Relaxed structures: CuI

In CuI, one Cu atom in 18 was replaced by Mn, Zn or Cd. All runs used one cell of 36 atoms, in which the atoms and the lattice relaxed.

Mn substituting for Cu in CuI (P63mc), 1 in 18, spin-polarized, relaxed in PBEsol (VASP):
{"group": "R3m", "cell": {"a": 12.609, "c": 20.788}, "sites": [["Cu", "3a", 0, 0, 0.0686], ["Cu", "3a", 0, 0, 0.7355], ["Cu", "9b", 0.1092, 0.5546, 0.9015], ["Cu", "9b", 0.1103, 0.5552, 0.2372], ["Cu", "9b", 0.111, 0.2219, 0.9022], ["Cu", "18c", 0.0021, 0.3341, 0.7353], ["I", "3a", 0, 0, 0.275], ["I", "3a", 0, 0, 0.6114], ["I", "3a", 0, 0, 0.9448], ["I", "9b", 0.1047, 0.5524, 0.113], ["I", "9b", 0.1109, 0.2218, 0.7783], ["I", "9b", 0.1111, 0.2222, 0.1111], ["I", "18c", 0.0006, 0.3336, 0.9449], ["Mn", "3a", 0, 0, 0.4034]]}

Zn substituting for Cu in CuI (P63mc), 1 in 18, spin-polarized, relaxed in PBEsol (VASP):
{"group": "R3m", "cell": {"a": 12.648, "c": 20.85}, "sites": [["Cu", "3a", 0, 0, 0.4027], ["Cu", "3a", 0, 0, 0.735], ["Cu", "9b", 0.1073, 0.5536, 0.5665], ["Cu", "9b", 0.1092, 0.5546, 0.9059], ["Cu", "9b", 0.1111, 0.2222, 0.5689], ["Cu", "18c", 0.0022, 0.3335, 0.402], ["I", "3a", 0, 0, 0.2785], ["I", "3a", 0, 0, 0.6111], ["I", "3a", 0, 0, 0.9337], ["I", "9b", 0.094, 0.547, 0.7828], ["I", "9b", 0.1104, 0.5552, 0.4429], ["I", "9b", 0.1109, 0.2218, 0.4451], ["I", "18c", 0.0017, 0.3345, 0.612], ["Zn", "3a", 0, 0, 0.0687]]}

Cd substituting for Cu in CuI (P63mc), 1 in 18, spin-polarized, relaxed in PBEsol (VASP):
{"group": "R3m", "cell": {"a": 12.666, "c": 20.984}, "sites": [["Cd", "3a", 0, 0, 0.0619], ["Cu", "3a", 0, 0, 0.4041], ["Cu", "3a", 0, 0, 0.7349], ["Cu", "9b", 0.103, 0.5515, 0.5641], ["Cu", "9b", 0.1089, 0.5545, 0.909], ["Cu", "9b", 0.1108, 0.5554, 0.2358], ["Cu", "18c", 0.0011, 0.3358, 0.0687], ["I", "3a", 0, 0, 0.2804], ["I", "3a", 0, 0, 0.6111], ["I", "3a", 0, 0, 0.9217], ["I", "9b", 0.087, 0.5435, 0.7868], ["I", "9b", 0.1088, 0.5544, 0.4411], ["I", "9b", 0.1111, 0.2222, 0.4458], ["I", "18c", 0.0028, 0.3357, 0.6127]]}
